Relaxed structures: V3Mo2Ru

Films of V3Mo2Ru were cut with (110) or (101) faces. Each has the bulk's composition, and bare surfaces. Indices refer to the conventional cell of the ordered crystal (P4/mmm). On the cubic axes of the simpler crystal in which Mo and Ru aren't told apart, (110) is of the type {110} and (101) is of the type {310}. The in-plane lattice was held at the bulk's, and all atoms relaxed.

V3Mo2Ru (P4/mmm), relaxed in r2SCAN:
{"group": "P4/mmm", "cell": {"a": 3.031, "c": 9.138}, "sites": [["Mo", "2h", 0.5, 0.5, 0.1689], ["Ru", "1d", 0.5, 0.5, 0.5], ["V", "1a", 0, 0, 0], ["V", "2g", 0, 0, 0.3344]]}

The (110) surface of V3Mo2Ru (P4/mmm), 8.5 Å film, relaxed in r2SCAN:
24
Lattice="9.1382 0 0 0 4.2865 0 0 0 19.3898" pbc="T T F"
Mo 1.534 0 6.469
Mo 7.604 0 6.469
V 0 2.143 6.546
V 3.061 2.143 6.575
V 6.077 2.143 6.575
Ru 4.569 0 6.693
V 0 0 8.584
V 3.042 0 8.604
V 6.096 0 8.604
Mo 1.538 2.143 8.609
Mo 7.6 2.143 8.609
Ru 4.569 2.143 8.678
Ru 4.569 0 10.711
Mo 1.538 0 10.78
Mo 7.6 0 10.78
V 0 2.143 10.806
V 3.042 2.143 10.786
V 6.096 2.143 10.786
Ru 4.569 2.143 12.696
V 0 0 12.844
V 3.061 0 12.814
V 6.077 0 12.814
Mo 1.534 2.143 12.921
Mo 7.604 2.143 12.921

The (110) surface of V3Mo2Ru (P4/mmm), 8.5 Å film, relaxed in PBEsol:
24
Lattice="9.075 0 0 0 4.2598 0 0 0 19.3898" pbc="T T F"
Mo 1.521 0 6.489
Mo 7.554 0 6.489
V 0 2.13 6.569
V 3.042 2.13 6.592
V 6.033 2.13 6.592
Ru 4.537 0 6.706
V 0 0 8.597
V 3.014 0 8.611
V 6.061 0 8.611
Mo 1.525 2.13 8.618
Mo 7.55 2.13 8.618
Ru 4.537 2.13 8.687
Ru 4.537 0 10.703
Mo 1.525 0 10.772
Mo 7.55 0 10.772
V 0 2.13 10.793
V 3.014 2.13 10.779
V 6.061 2.13 10.779
Ru 4.537 2.13 12.684
V 0 0 12.821
V 3.042 0 12.797
V 6.033 0 12.797
Mo 1.521 2.13 12.9
Mo 7.554 2.13 12.9

The (101) surface of V3Mo2Ru (P4/mmm), 11.4 Å film, relaxed in r2SCAN:
24
Lattice="9.6278 0 0 0 3.031 0 0 0 23.4859" pbc="T T F"
Mo 1.155 1.516 6.644
V 5.639 0 6.701
V 8.838 0 7.436
Ru 3.933 1.516 7.525
Mo 6.797 1.516 8.298
V 1.96 0 8.378
Mo 0.033 1.516 9.348
V 4.802 0 9.383
V 7.71 0 10.297
Ru 2.893 1.516 10.347
Mo 5.793 1.516 11.239
V 0.972 0 11.262
V 3.878 0 12.224
Mo 8.685 1.516 12.247
Ru 1.957 1.516 13.139
V 6.768 0 13.188
V 0.048 0 14.102
Mo 4.817 1.516 14.138
V 2.891 0 15.108
Mo 7.682 1.516 15.188
Ru 0.918 1.516 15.961
V 5.641 0 16.05
V 8.839 0 16.785
Mo 3.696 1.516 16.842

The (101) surface of V3Mo2Ru (P4/mmm), 11.4 Å film, relaxed in PBEsol:
24
Lattice="9.5618 0 0 0 3.0122 0 0 0 23.4859" pbc="T T F"
V 5.616 0 6.73
Mo 1.153 1.506 6.674
V 8.778 0 7.458
Ru 3.898 1.506 7.54
Mo 6.753 1.506 8.324
V 1.948 0 8.411
V 4.776 0 9.393
Mo 0.033 1.506 9.359
V 7.657 0 10.308
Ru 2.872 1.506 10.355
Mo 5.754 1.506 11.244
V 0.956 0 11.267
V 3.861 0 12.219
Mo 8.625 1.506 12.242
Ru 1.946 1.506 13.13
V 6.722 0 13.178
V 0.041 0 14.092
Mo 4.784 1.506 14.127
V 2.869 0 15.074
Mo 7.626 1.506 15.162
Ru 0.919 1.506 15.946
V 5.601 0 16.028
V 8.763 0 16.756
Mo 3.664 1.506 16.811
